CoAuInBi (Pmn21)

The starting structure is that of NiGe (Pnma), with Ge replaced by equal parts of In and Bi and Ni replaced by equal parts of Co and Au in one ordered arrangement.

How was it computed?
The geometry is from PBEsol (GPAW, 650 eV cutoff) under symmetry constraints. Values from the machine-learned potential PET-OMat-S follow a separate relaxation.

Computing times, on virtual CPUs of a shared Intel Xeon server
Method | k-points | One run
PBEsol (GPAW) | 11×5×6 | 79 s on 8 CPUs
PET-OMat-S | n/a | under 1 s on 1 CPU
One run is the wall time to compute the 8-atom cell from scratch, at fixed geometry with those k-points, plus any analysis of its bands, orbitals and charges, which differs between methods.

The properties listed below are for a state with no moment on Co. The density of states is a broadened average over interpolated bands, and can be 20% or more from the value at the Fermi level itself.

Where are the atoms?
The crystal is orthorhombic (Pmn21). Its primitive cell in JSON:
{"lattice_angstrom": [[3.3703, 0.0, 0.0], [0.0, 7.0435, 0.0], [0.0, 0.0, 6.7091]], "species": ["Co", "Co", "In", "In", "Au", "Au", "Bi", "Bi"], "fractional": [[0.0, 0.2011, 0.6346], [0.5, 0.7989, 0.1346], [0.0, 0.5107, 0.1425], [0.5, 0.4893, 0.6425], [0.5, 0.2519, 0.3143], [0.0, 0.7481, 0.8143], [0.5, 0.1026, 0.9086], [0.0, 0.8974, 0.4086]]}

What is known of its stability?
At 0 K, PET-OMat-S finds no imaginary vibration in a supercell of 64 atoms. In PBEsol it is unstable against its elements.

What does the calculation predict?
Property | Method and value
Formation energy (eV/atom) | PBEsol gives 0.090, PET-OMat-S gives 0.120
Volume per atom (Å³) | PBEsol gives 19.91, PET-OMat-S gives 21.11
Bulk modulus (GPa) | PET-OMat-S gives 74
Density of states at E_F (states/eV per atom) | PBEsol gives 0.59

It has no band gap in PBEsol, and the states at the Fermi level are mainly Co d.